Relaxed structures: SnSi3O8

In SnSi3O8, every Sn atom was replaced by Ti, Ge or Hf. Each began in the structure of SnSi3O8, and the atoms and the lattice relaxed within its symmetry.

TiSi3O8 (Immm), relaxed in PBE (VASP):
{"group": "Immm", "cell": {"a": 5.552, "b": 6.081, "c": 6.196}, "sites": [["O", "4i", 0, 0, 0.1856], ["O", "4j", 0, 0.5, 0.312], ["O", "8n", 0.2316, 0.3003, 0], ["Si", "2d", 0, 0.5, 0], ["Si", "4e", 0.2465, 0, 0], ["Ti", "2c", 0, 0, 0.5]]}

HfSi3O8 (Immm), unstable to distortion according to a learned potential, relaxed in PBE (VASP):
{"group": "Immm", "cell": {"a": 5.724, "b": 6.09, "c": 6.379}, "sites": [["Hf", "2c", 0, 0, 0.5], ["O", "4i", 0, 0, 0.181], ["O", "4j", 0, 0.5, 0.3169], ["O", "8n", 0.22, 0.2972, 0], ["Si", "2d", 0, 0.5, 0], ["Si", "4e", 0.2417, 0, 0]]}

TiSi3O8 (Immm), held on the lattice of SnSi3O8, relaxed in PBE (VASP):
{"group": "Immm", "cell": {"a": 5.688, "b": 6.116, "c": 6.329}, "sites": [["O", "4i", 0, 0, 0.1847], ["O", "4j", 0, 0.5, 0.3146], ["O", "8n", 0.2309, 0.3022, 0], ["Si", "2d", 0, 0.5, 0], ["Si", "4e", 0.2459, 0, 0], ["Ti", "2c", 0, 0, 0.5]]}
